Relaxed structures: HfTiAg10

A uniaxial stress strained HfTiAg10 along [001]. Positive strain is tensile. The atoms and the rest of the lattice relaxed, so that the only stress is the imposed one.

HfTiAg10 (I4/mmm), relaxed in r2SCAN+rVV10:
{"group": "I4/mmm", "cell": {"a": 4.112, "c": 24.444}, "sites": [["Ag", "4d", 0, 0.5, 0.25], ["Ag", "4e", 0, 0, 0.1681], ["Ag", "4e", 0, 0, 0.3317], ["Ag", "8g", 0, 0.5, 0.0855], ["Hf", "2b", 0, 0, 0.5], ["Ti", "2a", 0, 0, 0]]}

HfTiAg10 (I4/mmm), -1% uniaxial strain along [001], relaxed in r2SCAN:
{"group": "I4/mmm", "cell": {"a": 4.158, "c": 24.332}, "sites": [["Ag", "4d", 0, 0.5, 0.25], ["Ag", "4e", 0, 0, 0.168], ["Ag", "4e", 0, 0, 0.3318], ["Ag", "8g", 0, 0.5, 0.0854], ["Hf", "2b", 0, 0, 0.5], ["Ti", "2a", 0, 0, 0]]}

HfTiAg10 (I4/mmm), -1% uniaxial strain along [001], relaxed in PBEsol:
{"group": "I4/mmm", "cell": {"a": 4.101, "c": 24.132}, "sites": [["Ag", "4d", 0, 0.5, 0.25], ["Ag", "4e", 0, 0, 0.168], ["Ag", "4e", 0, 0, 0.3317], ["Ag", "8g", 0, 0.5, 0.0854], ["Hf", "2b", 0, 0, 0.5], ["Ti", "2a", 0, 0, 0]]}

HfTiAg10 (I4/mmm), -1% uniaxial strain along [001], relaxed in HSE06:
{"group": "I4/mmm", "cell": {"a": 4.19, "c": 24.514}, "sites": [["Ag", "4d", 0, 0.5, 0.25], ["Ag", "4e", 0, 0, 0.1678], ["Ag", "4e", 0, 0, 0.3321], ["Ag", "8g", 0, 0.5, 0.085], ["Hf", "2b", 0, 0, 0.5], ["Ti", "2a", 0, 0, 0]]}

HfTiAg10 (I4/mmm), -0.5% uniaxial strain along [001], relaxed in r2SCAN:
{"group": "I4/mmm", "cell": {"a": 4.149, "c": 24.455}, "sites": [["Ag", "4d", 0, 0.5, 0.25], ["Ag", "4e", 0, 0, 0.1679], ["Ag", "4e", 0, 0, 0.3318], ["Ag", "8g", 0, 0.5, 0.0853], ["Hf", "2b", 0, 0, 0.5], ["Ti", "2a", 0, 0, 0]]}

HfTiAg10 (I4/mmm), -0.5% uniaxial strain along [001], relaxed in PBEsol:
{"group": "I4/mmm", "cell": {"a": 4.092, "c": 24.254}, "sites": [["Ag", "4d", 0, 0.5, 0.25], ["Ag", "4e", 0, 0, 0.168], ["Ag", "4e", 0, 0, 0.3317], ["Ag", "8g", 0, 0.5, 0.0854], ["Hf", "2b", 0, 0, 0.5], ["Ti", "2a", 0, 0, 0]]}

HfTiAg10 (I4/mmm), -0.5% uniaxial strain along [001], relaxed in HSE06:
{"group": "I4/mmm", "cell": {"a": 4.181, "c": 24.638}, "sites": [["Ag", "4d", 0, 0.5, 0.25], ["Ag", "4e", 0, 0, 0.1678], ["Ag", "4e", 0, 0, 0.3321], ["Ag", "8g", 0, 0.5, 0.0849], ["Hf", "2b", 0, 0, 0.5], ["Ti", "2a", 0, 0, 0]]}

HfTiAg10 (I4/mmm), +0.5% uniaxial strain along [001], relaxed in r2SCAN:
{"group": "I4/mmm", "cell": {"a": 4.131, "c": 24.701}, "sites": [["Ag", "4d", 0, 0.5, 0.25], ["Ag", "4e", 0, 0, 0.1679], ["Ag", "4e", 0, 0, 0.3318], ["Ag", "8g", 0, 0.5, 0.0852], ["Hf", "2b", 0, 0, 0.5], ["Ti", "2a", 0, 0, 0]]}

HfTiAg10 (I4/mmm), +0.5% uniaxial strain along [001], relaxed in PBEsol:
{"group": "I4/mmm", "cell": {"a": 4.075, "c": 24.497}, "sites": [["Ag", "4d", 0, 0.5, 0.25], ["Ag", "4e", 0, 0, 0.1679], ["Ag", "4e", 0, 0, 0.3317], ["Ag", "8g", 0, 0.5, 0.0853], ["Hf", "2b", 0, 0, 0.5], ["Ti", "2a", 0, 0, 0]]}

HfTiAg10 (I4/mmm), +0.5% uniaxial strain along [001], relaxed in HSE06:
{"group": "I4/mmm", "cell": {"a": 4.164, "c": 24.886}, "sites": [["Ag", "4d", 0, 0.5, 0.25], ["Ag", "4e", 0, 0, 0.1678], ["Ag", "4e", 0, 0, 0.3321], ["Ag", "8g", 0, 0.5, 0.0848], ["Hf", "2b", 0, 0, 0.5], ["Ti", "2a", 0, 0, 0]]}

HfTiAg10 (I4/mmm), +1% uniaxial strain along [001], relaxed in r2SCAN:
{"group": "I4/mmm", "cell": {"a": 4.122, "c": 24.823}, "sites": [["Ag", "4d", 0, 0.5, 0.25], ["Ag", "4e", 0, 0, 0.1679], ["Ag", "4e", 0, 0, 0.3318], ["Ag", "8g", 0, 0.5, 0.0852], ["Hf", "2b", 0, 0, 0.5], ["Ti", "2a", 0, 0, 0]]}

HfTiAg10 (I4/mmm), +1% uniaxial strain along [001], relaxed in PBEsol:
{"group": "I4/mmm", "cell": {"a": 4.066, "c": 24.619}, "sites": [["Ag", "4d", 0, 0.5, 0.25], ["Ag", "4e", 0, 0, 0.1679], ["Ag", "4e", 0, 0, 0.3317], ["Ag", "8g", 0, 0.5, 0.0852], ["Hf", "2b", 0, 0, 0.5], ["Ti", "2a", 0, 0, 0]]}

HfTiAg10 (I4/mmm), +1% uniaxial strain along [001], relaxed in r2SCAN+rVV10:
{"group": "I4/mmm", "cell": {"a": 4.094, "c": 24.688}, "sites": [["Ag", "4d", 0, 0.5, 0.25], ["Ag", "4e", 0, 0, 0.1681], ["Ag", "4e", 0, 0, 0.3317], ["Ag", "8g", 0, 0.5, 0.0855], ["Hf", "2b", 0, 0, 0.5], ["Ti", "2a", 0, 0, 0]]}

HfTiAg10 (I4/mmm), +1% uniaxial strain along [001], relaxed in HSE06:
{"group": "I4/mmm", "cell": {"a": 4.156, "c": 25.009}, "sites": [["Ag", "4d", 0, 0.5, 0.25], ["Ag", "4e", 0, 0, 0.1678], ["Ag", "4e", 0, 0, 0.3321], ["Ag", "8g", 0, 0.5, 0.0847], ["Hf", "2b", 0, 0, 0.5], ["Ti", "2a", 0, 0, 0]]}

HfTiAg10 (I4/mmm), +1% uniaxial strain along [001], other dimensions held, relaxed in r2SCAN:
{"group": "I4/mmm", "cell": {"a": 4.14, "c": 24.823}, "sites": [["Ag", "4d", 0, 0.5, 0.25], ["Ag", "4e", 0, 0, 0.1679], ["Ag", "4e", 0, 0, 0.3318], ["Ag", "8g", 0, 0.5, 0.0851], ["Hf", "2b", 0, 0, 0.5], ["Ti", "2a", 0, 0, 0]]}

HfTiAg10 (I4/mmm), +1% uniaxial strain along [001], other dimensions held, relaxed in PBEsol:
{"group": "I4/mmm", "cell": {"a": 4.083, "c": 24.619}, "sites": [["Ag", "4d", 0, 0.5, 0.25], ["Ag", "4e", 0, 0, 0.1679], ["Ag", "4e", 0, 0, 0.3317], ["Ag", "8g", 0, 0.5, 0.0852], ["Hf", "2b", 0, 0, 0.5], ["Ti", "2a", 0, 0, 0]]}

HfTiAg10 (I4/mmm), +1% uniaxial strain along [001], other dimensions held, relaxed in HSE06:
{"group": "I4/mmm", "cell": {"a": 4.173, "c": 25.009}, "sites": [["Ag", "4d", 0, 0.5, 0.25], ["Ag", "4e", 0, 0, 0.1678], ["Ag", "4e", 0, 0, 0.3321], ["Ag", "8g", 0, 0.5, 0.0847], ["Hf", "2b", 0, 0, 0.5], ["Ti", "2a", 0, 0, 0]]}
